Computed properties of Nb5W4Mo (P4/mmm)

The starting structure is a calculated one from the Alexandria database (agm006120566).

Method
Structure relaxed by r2SCAN in our DFT code. Relaxed separately: PBEsol (our DFT code) and the machine-learned potential PET-OMAD-S.

Computing times, on virtual CPUs of a shared AMD EPYC server
Method | k-points | One run
r2SCAN (our DFT code) | 9×9×2 | 44 s on 1 CPU
r2SCAN (VASP) | 9×9×2 | not given
PBEsol (our DFT code) | 9×9×2 | 27 s on 1 CPU
HSE06 (our DFT code) | 9×9×2 | 38 s on 6 CPUs
PET-OMAD-S | n/a | under 1 s on 1 CPU
PBEsol+DMFT (w2dynamics) | 12×12×2 | not given
One run is the wall time to compute the 10-atom cell from scratch, at fixed geometry with those k-points, plus any analysis of its bands, orbitals and charges, which differs between methods. DMFT's k-points and times are for primitive cells, which can have fewer atoms, and one run covers its bands and all the iterations of its loop.

The density of states is a broadened average over interpolated bands, and can be 20% or more from the value at the Fermi level itself.

Structure
The crystal is tetragonal (P4/mmm). Its primitive cell in POSCAR format:
Nb5W4Mo
1.0
3.2228 0 0
0 3.2228 0
0 0 16.1694
Nb Mo W
5 1 4
Direct
0 0 0
0 0 0.2004
0 0 0.7996
0 0 0.4007
0 0 0.5993
0.5 0.5 0.5
0.5 0.5 0.1
0.5 0.5 0.9
0.5 0.5 0.3002
0.5 0.5 0.6998

Properties
Formation energy (eV/atom): r2SCAN gives −0.053, PBEsol gives −0.061, PET-OMAD-S gives −0.038
Volume per atom (Å³): r2SCAN gives 16.79, PBEsol gives 16.45, PET-OMAD-S gives 16.48
Bulk modulus (GPa): PBEsol gives 246, PET-OMAD-S gives 214
Density of states at E_F (states/eV per atom): r2SCAN gives 0.66, PBEsol gives 0.64
Highest phonon at Γ (cm⁻¹): PBEsol gives 261, PET-OMAD-S gives 240

It has no band gap in r2SCAN, and the states at the Fermi level are mainly W d and Nb d. It has none in HSE06 either. Dynamical mean-field theory (PBEsol+DMFT in w2dynamics; U = 3.2 eV and J = 0.53 eV on Mo d; U = 3 eV and J = 0.48 eV on Nb d) describes the paramagnet at 600 K. Such results depend on U and J. The paramagnet is a Fermi liquid. It has a mass enhancement of 1.0 and no large unscreened d moment.

Stability
At 0 K, PBEsol finds no imaginary vibration at the zone centre.